Crystal record: Ca2AgY (P4mm)

This crystal was derived from Ca2MgY (P4mm) by replacing Mg by Ag.

r2SCAN: meta-GGA DFT (our DFT code), gave the structure
PBEsol: plane-wave DFT (our DFT code), relaxed for itself

Computing times, on virtual CPUs of a shared AMD EPYC server
Method | k-points | One run
r2SCAN (our DFT code) | 10×10×4 | 54 s on 1 CPU
PBEsol (our DFT code) | 10×10×4 | 35 s on 1 CPU
TPSS (VASP) | 10×10×4 | not given
mBEEF (VASP) | 10×10×4 | not given
HSE06 (our DFT code) | 8×8×3 | 63 s on 2 CPUs
HISS+SOC (our DFT code) | 8×8×3 | 2.1 min on 8 CPUs
One run is the wall time to compute the 4-atom cell from scratch, at fixed geometry with those k-points, plus any analysis of its bands, orbitals and charges, which differs between methods.

The plasma energy is the unscreened one, from the bands' slopes on the Fermi surface, which was sampled on a fine grid of its own, and not on the k-mesh. It is not the plasmon's energy, which is shifted by transitions between bands. Among metals that have been measured, Drude fits to optical data mostly come within 10% of such values for simple and noble metals. They are up to about 40% lower for transition metals and their compounds, and lower still for strongly correlated ones. The mean over directions is a root mean square. The resistivity is only the part that phonons cause in a perfect, ordered crystal, by the Boltzmann equation with harmonic phonons and no thermal expansion. In tests, half of 74 compounds measured 1.1 to 2 times r2SCAN's value, or 1.2 to 2.1 times PBEsol's, in part from their defects. A quarter measured more, carbides often several times as much, and a few about a third less than was computed. The mean over directions is the inverse of the mean conductivity, and is near a polycrystal's value.

Formation energy (eV/atom): r2SCAN gives −0.118, PBEsol gives −0.119
Volume per atom (Å³): r2SCAN gives 32.33, PBEsol gives 30.78
Resistivity from phonons at 300 K (mean over directions), in μΩ cm: r2SCAN gives 39.4, PBEsol gives 46.2
Drude plasma energy (mean over directions), in eV: r2SCAN gives 3.25, PBEsol gives 2.81

It has no band gap in r2SCAN. It has none in HSE06 or HISS+SOC either.

At 0 K, r2SCAN finds no imaginary vibration in a supercell of 128 atoms.

The crystal is tetragonal (P4mm). Its primitive cell in POSCAR format:
Ca2AgY
1.0
3.6815 0 0
0 3.6815 0
0 0 9.5402
Ag Ca Y
1 2 1
Direct
0.5 0.5 0.7773
0 0 0.9795
0.5 0.5 0.3053
0 0 0.6064